Relaxed structures: LaPdZnGe2

One point defect at a time was put into LaPdZnGe2: Ge vacancy; Zn-on-Pd antisite; La-on-Pd antisite. The perfect cell has 25 atoms. Its lattice was held, and the atoms relaxed.

LaPdZnGe2 (I-4m2), relaxed in PBEsol:
{"group": "I-4m2", "cell": {"a": 4.218, "c": 10.569}, "sites": [["Ge", "4e", 0, 0, 0.3814], ["La", "2a", 0, 0, 0], ["Pd", "2c", 0, 0.5, 0.25], ["Zn", "2d", 0, 0.5, 0.75]]}

A neutral Ge vacancy in LaPdZnGe2 (I-4m2), 25-atom cell, relaxed in r2SCAN:
24
Lattice="-2.133 6.3989 -5.3142 6.3989 2.133 5.3142 6.3989 2.133 -5.3142" pbc="T T T"
Zn 4.139 6.327 -8.017
Pd 6.534 8.56 -7.975
Ge 4.366 8.494 -6.586
La 6.428 2.153 -5.28
La 2.133 6.399 -5.346
La 6.37 6.378 -5.28
Ge 8.532 8.532 -4.313
Ge 4.227 4.213 -4.021
Ge 0.005 4.259 -4.008
Ge 8.571 4.319 -4.021
Pd 4.347 2.011 -2.666
Zn 6.399 4.266 -2.652
Pd 4.131 6.371 -2.661
Pd 8.451 6.521 -2.666
Zn 6.525 8.604 -2.703
Zn 2.118 4.637 -2.54
Ge 2.163 2.27 -1.309
Ge 10.635 6.262 -1.309
Ge 6.299 6.437 -1.272
La 4.286 4.262 0.015
La 8.511 4.27 0.015
Ge 6.394 2.14 1.306
Pd 6.399 4.266 2.692
Zn 4.281 1.762 2.774

A neutral Ge vacancy in LaPdZnGe2 (I-4m2), 25-atom cell, relaxed in PBEsol:
24
Lattice="-2.1089 6.3266 -5.2844 6.3266 2.1089 5.2844 6.3266 2.1089 -5.2844" pbc="T T T"
Zn 4.082 6.258 -7.989
Pd 6.403 8.473 -7.927
Ge 4.286 8.393 -6.54
La 6.368 2.142 -5.255
La 2.109 6.327 -5.302
La 6.286 6.294 -5.255
Ge 8.435 8.435 -4.377
Ge 4.156 4.149 -3.994
Ge 0.017 4.217 -3.975
Ge 8.498 4.287 -3.994
Pd 4.284 1.965 -2.67
Pd 8.369 6.47 -2.67
Zn 6.462 8.504 -2.705
Zn 6.327 4.218 -2.647
Pd 4.142 6.289 -2.643
Zn 2.09 4.656 -2.455
Ge 2.144 2.263 -1.313
Ge 10.509 6.172 -1.313
Ge 6.259 6.369 -1.256
La 4.257 4.211 0.012
La 8.396 4.225 0.012
Ge 6.31 2.109 1.31
Pd 6.327 4.218 2.673
Zn 4.236 1.671 2.829

A neutral Zn-on-Pd antisite in LaPdZnGe2 (I-4m2), 25-atom cell, relaxed in r2SCAN:
{"group": "I-4", "cell": {"a": 9.539, "c": 10.628}, "sites": [["Ge", "4e", 0, 0, 0.1178], ["Ge", "8g", 0.0981, 0.3019, 0.618], ["Ge", "8g", 0.0995, 0.2991, 0.3803], ["La", "2b", 0, 0, 0.5], ["La", "8g", 0.1004, 0.2988, 0], ["Pd", "8g", 0.1005, 0.7996, 0.7511], ["Zn", "2c", 0, 0.5, 0.25], ["Zn", "2d", 0, 0.5, 0.75], ["Zn", "8g", 0.1033, 0.8056, 0.2502]]}

A neutral Zn-on-Pd antisite in LaPdZnGe2 (I-4m2), 25-atom cell, relaxed in PBEsol:
{"group": "I-4", "cell": {"a": 9.431, "c": 10.569}, "sites": [["Ge", "4e", 0, 0, 0.1177], ["Ge", "8g", 0.0983, 0.3018, 0.618], ["Ge", "8g", 0.0997, 0.2986, 0.3806], ["La", "2b", 0, 0, 0.5], ["La", "8g", 0.1002, 0.2991, 0.0004], ["Pd", "8g", 0.1002, 0.7996, 0.751], ["Zn", "2c", 0, 0.5, 0.25], ["Zn", "2d", 0, 0.5, 0.75], ["Zn", "8g", 0.103, 0.805, 0.25]]}

A neutral La-on-Pd antisite in LaPdZnGe2 (I-4m2), 25-atom cell, relaxed in r2SCAN:
{"group": "I-4", "cell": {"a": 9.539, "c": 10.628}, "sites": [["Ge", "4e", 0, 0, 0.1126], ["Ge", "8g", 0.1073, 0.3006, 0.6269], ["Ge", "8g", 0.1142, 0.2827, 0.395], ["La", "2b", 0, 0, 0.5], ["La", "2c", 0, 0.5, 0.25], ["La", "8g", 0.0952, 0.304, 0.9971], ["Pd", "8g", 0.0895, 0.807, 0.7512], ["Zn", "2d", 0, 0.5, 0.75], ["Zn", "8g", 0.0965, 0.8109, 0.2478]]}

A neutral La-on-Pd antisite in LaPdZnGe2 (I-4m2), 25-atom cell, relaxed in PBEsol:
{"group": "I-4", "cell": {"a": 9.431, "c": 10.569}, "sites": [["Ge", "4e", 0, 0, 0.1125], ["Ge", "8g", 0.1069, 0.301, 0.6259], ["Ge", "8g", 0.1151, 0.2816, 0.3943], ["La", "2b", 0, 0, 0.5], ["La", "2c", 0, 0.5, 0.25], ["La", "8g", 0.0946, 0.3049, 0.9991], ["Pd", "8g", 0.0895, 0.8062, 0.7515], ["Zn", "2d", 0, 0.5, 0.75], ["Zn", "8g", 0.0968, 0.8097, 0.248]]}
